Relaxed structures: YScAlN3

Hydrostatic pressure was applied to YScAlN3. The atoms and the lattice relaxed at each pressure.

YScAlN3 (Amm2), unstable to distortion according to a learned potential, relaxed in PBEsol (GPAW):
{"group": "Amm2", "cell": {"a": 4.512, "b": 4.536, "c": 13.758}, "sites": [["Al", "2a", 0, 0, 0.0208], ["Al", "2a", 0, 0, 0.6659], ["N", "2a", 0, 0, 0.1619], ["N", "2a", 0, 0, 0.5144], ["N", "2a", 0, 0, 0.8141], ["N", "2b", 0.5, 0, 0.0079], ["N", "2b", 0.5, 0, 0.3269], ["N", "2b", 0.5, 0, 0.6664], ["Sc", "2a", 0, 0, 0.3218], ["Sc", "2b", 0.5, 0, 0.1655], ["Y", "2b", 0.5, 0, 0.5022], ["Y", "2b", 0.5, 0, 0.8323]]}

YScAlN3 (Amm2), at 4 GPa, relaxed in r2SCAN (VASP):
{"group": "Amm2", "cell": {"a": 4.502, "b": 4.536, "c": 13.819}, "sites": [["Al", "2a", 0, 0, 0.0235], ["Al", "2a", 0, 0, 0.6657], ["N", "2a", 0, 0, 0.1613], ["N", "2a", 0, 0, 0.5166], ["N", "2a", 0, 0, 0.8109], ["N", "2b", 0.5, 0, 0.0078], ["N", "2b", 0.5, 0, 0.3271], ["N", "2b", 0.5, 0, 0.6662], ["Sc", "2a", 0, 0, 0.321], ["Sc", "2b", 0.5, 0, 0.1655], ["Y", "2b", 0.5, 0, 0.5021], ["Y", "2b", 0.5, 0, 0.8323]]}

YScAlN3 (Amm2), at 4 GPa, relaxed in PBEsol (GPAW):
{"group": "Amm2", "cell": {"a": 4.49, "b": 4.508, "c": 13.589}, "sites": [["Al", "2a", 0, 0, 0.0179], ["Al", "2a", 0, 0, 0.6661], ["N", "2a", 0, 0, 0.1611], ["N", "2a", 0, 0, 0.5107], ["N", "2a", 0, 0, 0.8167], ["N", "2b", 0.5, 0, 0.0075], ["N", "2b", 0.5, 0, 0.3271], ["N", "2b", 0.5, 0, 0.6666], ["Sc", "2a", 0, 0, 0.3247], ["Sc", "2b", 0.5, 0, 0.166], ["Y", "2b", 0.5, 0, 0.5024], ["Y", "2b", 0.5, 0, 0.8332]]}

YScAlN3 (Amm2), at 8 GPa, relaxed in r2SCAN (VASP):
{"group": "Amm2", "cell": {"a": 4.482, "b": 4.51, "c": 13.659}, "sites": [["Al", "2a", 0, 0, 0.0209], ["Al", "2a", 0, 0, 0.6658], ["N", "2a", 0, 0, 0.1607], ["N", "2a", 0, 0, 0.5138], ["N", "2a", 0, 0, 0.8132], ["N", "2b", 0.5, 0, 0.0075], ["N", "2b", 0.5, 0, 0.3273], ["N", "2b", 0.5, 0, 0.6664], ["Sc", "2a", 0, 0, 0.3234], ["Sc", "2b", 0.5, 0, 0.1658], ["Y", "2b", 0.5, 0, 0.5022], ["Y", "2b", 0.5, 0, 0.833]]}

YScAlN3 (Amm2), at 8 GPa, relaxed in PBEsol (GPAW):
{"group": "Amm2", "cell": {"a": 4.467, "b": 4.482, "c": 13.457}, "sites": [["Al", "2a", 0, 0, 0.0155], ["Al", "2a", 0, 0, 0.6662], ["N", "2a", 0, 0, 0.1605], ["N", "2a", 0, 0, 0.5083], ["N", "2a", 0, 0, 0.819], ["N", "2b", 0.5, 0, 0.0073], ["N", "2b", 0.5, 0, 0.3271], ["N", "2b", 0.5, 0, 0.6669], ["Sc", "2a", 0, 0, 0.3265], ["Sc", "2b", 0.5, 0, 0.1663], ["Y", "2b", 0.5, 0, 0.5026], ["Y", "2b", 0.5, 0, 0.8338]]}

YScAlN3 (Amm2), at 12 GPa, relaxed in r2SCAN (VASP):
{"group": "Amm2", "cell": {"a": 4.461, "b": 4.485, "c": 13.536}, "sites": [["Al", "2a", 0, 0, 0.019], ["Al", "2a", 0, 0, 0.6659], ["N", "2a", 0, 0, 0.1603], ["N", "2a", 0, 0, 0.5117], ["N", "2a", 0, 0, 0.815], ["N", "2b", 0.5, 0, 0.0073], ["N", "2b", 0.5, 0, 0.3273], ["N", "2b", 0.5, 0, 0.6666], ["Sc", "2a", 0, 0, 0.325], ["Sc", "2b", 0.5, 0, 0.1661], ["Y", "2b", 0.5, 0, 0.5022], ["Y", "2b", 0.5, 0, 0.8336]]}

YScAlN3 (Amm2), at 12 GPa, relaxed in PBEsol (GPAW):
{"group": "Amm2", "cell": {"a": 4.445, "b": 4.457, "c": 13.352}, "sites": [["Al", "2a", 0, 0, 0.0135], ["Al", "2a", 0, 0, 0.6661], ["N", "2a", 0, 0, 0.1602], ["N", "2a", 0, 0, 0.5074], ["N", "2a", 0, 0, 0.8213], ["N", "2b", 0.5, 0, 0.0072], ["N", "2b", 0.5, 0, 0.327], ["N", "2b", 0.5, 0, 0.667], ["Sc", "2a", 0, 0, 0.3273], ["Sc", "2b", 0.5, 0, 0.1663], ["Y", "2b", 0.5, 0, 0.5025], ["Y", "2b", 0.5, 0, 0.8341]]}
